Crystal record: Sr4RhMnO8 (P4/mmm)

The starting structure is that of Sr4RuMnO8 (P4/mmm), with Ru replaced by Rh.

VASP relaxed the atoms and the lattice in PBE+U, with PBE PAW potentials (O, Mn_pv, Sr_sv, Rh_pv), a 520 eV cutoff, Gaussian smearing of 0.05 eV, U = 3.9 eV on Mn d and 6×6×2 k-points along the computed cell's own vectors. r2SCAN was run once at that geometry, with no U, from the same starting spins. The spins are collinear and spin–orbit coupling is left out, so no moment has an orbital part. An atom's moment is the part within a sphere round it, so the atoms' moments needn't add up to the cell's. In a test, such moments on V to Ni lay typically 0.2 to 0.4 μB from measured ordered moments. In a test, a search of spin orders like the one below ended with antiparallel spins for three in four known antiferromagnets, and with parallel ones for seven in eight ferromagnets.

Computing times, on virtual CPUs of a shared server
Method | k-points | Work | Runs | Total CPU time
PBE+U (VASP) | 6×6×2 | 1 cell of 14 atoms, relaxed | 7 | 9.8 h
r2SCAN (VASP) | 6×6×2 | 1 cell of 14 atoms, fixed geometry | 1 | 37 min
A total includes any relaxation, mostly from another method's geometry, and further runs for band edges, spin states, other properties or references, whose cells and meshes can differ.

In a metal, r2SCAN tends to overstate moments. The PBE+U formation energy is against the pure elements, each relaxed by the same method but with no U on Mn. It includes the fitted corrections of Wang et al. (2021) that the Materials Project uses: −0.687 eV for each O and −1.668 eV for each Mn. In a test on known compounds, such values lay typically 0.05 eV per atom from measured enthalpies, and over 0.18 in one case of ten. It doesn't show whether the crystal is stable against other compounds.

Property | Method and value
Net spin moment of the 14-atom cell | PBE+U gives 4.30 μB, r2SCAN gives 4.37 μB
Formation energy | PBE+U gives −2.541 eV/atom
Volume | PBE+U gives 13.74 Å³ per atom

In PBE+U the state given has parallel spins, and no gap or one of under 0.1 eV. Its spins started with sizes of 5 μB on Mn and 1 μB on Rh. The crystal was first relaxed from a start with parallel spins, and two other patterns of signs were then tried at that geometry. The first state is the one given. The nearest other had antiparallel spins that cancel, and lay within 1 meV per atom of Mn or Rh of it, above or below. So small a difference leaves the true order open. The relaxation kept the symmetry of the atoms and their starting spins. Any distortions of under 0.02 Å were then averaged out.

The crystal is tetragonal, P4/mmm (No. 123), with a = 3.899 Å, c = 12.657 Å. These and the sites are of the conventional cell, and the computed one has 14 atoms.

Element | Site | Position | Spin moment in PBE+U (μB) | Spin moment in r2SCAN (μB)
O | 2e | 0, 1/2, 1/2 | 0.15 | 0.17
O | 2f | 0, 1/2, 0 | −0.04 | 0.03
O | 2h | 1/2, 1/2, 0.3379 | 0.02 | 0.01
O | 2g | 0, 0, 0.1567 | −0.04 | 0.00
Mn | 1a | 0, 0, 0 | 3.28 | 2.98
Sr | 2h | 1/2, 1/2, 0.1393 | 0.00 | 0.00
Sr | 2g | 0, 0, 0.3494 | 0.00 | 0.00
Rh | 1d | 1/2, 1/2, 1/2 | 0.66 | 0.73